Relaxed structures: Ag2Te

Films of Ag2Te with (010) faces were cut to different thicknesses. Each has the bulk's composition, and bare surfaces. The in-plane lattice was held at the bulk's, and all atoms relaxed.

Ag2Te (P21/c), relaxed in PBEsol:
{"group": "P2_1/c", "cell": {"a": 7.84, "b": 4.403, "c": 8.995, "beta": 122.49}, "sites": [["Ag", "4e", 0.0345, 0.1224, 0.6585], ["Ag", "4e", 0.3311, 0.6395, 0.845], ["Te", "4e", 0.2763, 0.1413, 0.0341]]}

The (010) surface of Ag2Te (P21/c), 4.4 Å film, relaxed in PBEsol:
12
Lattice="7.8399 0.0001 0 -3.0074 7.5867 0 0 0 16.3254" pbc="T T F"
Te 1.933 0.057 6.642
Te 4.341 3.638 6.555
Ag 4.064 7.081 7.164
Ag 4.45 1.15 7.662
Ag 1.915 2.591 7.798
Ag -1.897 5.129 8.119
Ag 6.729 2.458 8.206
Ag 2.917 4.996 8.527
Ag 0.383 6.436 8.663
Ag 0.768 0.506 9.161
Te 2.899 7.53 9.684
Te 0.491 3.948 9.77

The (010) surface of Ag2Te (P21/c), 6.6 Å film, relaxed in PBEsol:
18
Lattice="7.8399 0.0001 0 -3.0074 7.5867 0 0 0 18.5268" pbc="T T F"
Te 1.679 0.278 6.338
Te 4.355 3.586 6.572
Ag 4.921 6.011 7.578
Ag 1.585 2.689 7.69
Ag 3.873 1.116 7.839
Ag 0.004 5.996 7.801
Ag -1.259 3.447 8.194
Te 6.354 0.535 8.808
Ag 3.82 4.053 9.237
Ag 1.403 0.26 9.29
Te 0.93 4.328 9.718
Ag 1.157 7.24 10.333
Ag 5.427 2.203 10.726
Ag -1.55 4.909 10.688
Ag 4.002 6.482 10.837
Ag 2.505 2.217 10.949
Te -1.068 7.38 11.955
Te 4.095 4.071 12.189

The (010) surface of Ag2Te (P21/c), 8.8 Å film, relaxed in PBEsol:
24
Lattice="7.8399 0.0001 0 -3.0074 7.5867 0 0 0 20.7282" pbc="T T F"
Te 4.785 3.506 6.401
Te 1.334 0.424 6.47
Ag -0.704 2.259 7.049
Ag 3.884 1.051 7.363
Ag 4.794 5.861 7.827
Ag 1.911 2.825 8.013
Te 5.912 0.027 8.92
Te 0.045 4.643 8.914
Ag 1.841 0.068 9.118
Ag 4.708 3.23 9.096
Ag 2.62 5.047 9.806
Ag -0.385 2.047 9.938
Ag 5.217 5.54 10.79
Ag 2.212 2.54 10.923
Ag 0.124 4.357 11.632
Ag 2.991 7.519 11.61
Te 4.788 2.944 11.814
Te -1.079 7.56 11.808
Ag 2.922 4.762 12.715
Ag 0.039 1.726 12.902
Ag 0.948 6.535 13.365
Ag 5.537 5.327 13.679
Te 0.047 4.081 14.328
Te 3.499 7.163 14.258
